Orthorhombic RuNi5Cu2Al8 from first principles

RuNi5Cu2Al8 was modelled from IrNi5Cu2Al8 (Cmmm; itself made from NiAl by substitution) by replacing Ir by Ru.

VASP relaxed the cell in PBEsol, with PBE PAW potentials (Al, Ni, Cu, Ru_pv), a 500 eV cutoff, Gaussian smearing of 0.1 eV. A copy was also relaxed with the machine-learned potential PET-OMat-S.

Computing times, on virtual CPUs of a shared server
Method | k-points | One run
PBEsol (VASP) | 7×7×4 | 2 min on 6 CPUs
SCAN (VASP) | 7×7×4 | 7.4 min on 8 CPUs
PET-OMat-S | n/a | under 1 s on 1 CPU
One run is the wall time to compute the 16-atom cell from scratch, at fixed geometry with those k-points, plus any analysis of its bands, orbitals and charges, which differs between methods.

The density of states is a broadened average over interpolated bands, and can be 20% or more from the value at the Fermi level itself. The properties listed below are for a state with no moment on Ni.

Orthorhombic, Cmmm (No. 65), with a = 5.758 Å, b = 8.231 Å, c = 8.237 Å
Al 8o (0.255, 0, 0.247), 4f (1/4, 1/4, 1/2), 4e (1/4, 1/4, 0)
Ni 2b (0, 1/2, 0), 8n (0, 0.245, 0.249)
Cu 2a (0, 0, 0), 2c (0, 1/2, 1/2)
Ru 2d (0, 0, 1/2)

Property | PBEsol | PET-OMat-S
Formation energy (eV/atom) | −0.574 | −0.555
Volume per atom (Å³) | 12.20 | 12.50
Bulk modulus (GPa) | n/a | 153
Density of states within 0.4 eV of E_F (states/eV per atom) | 0.38 | n/a

It has no band gap in PBEsol.

At 0 K, PET-OMat-S finds no imaginary vibration in a supercell of 64 atoms.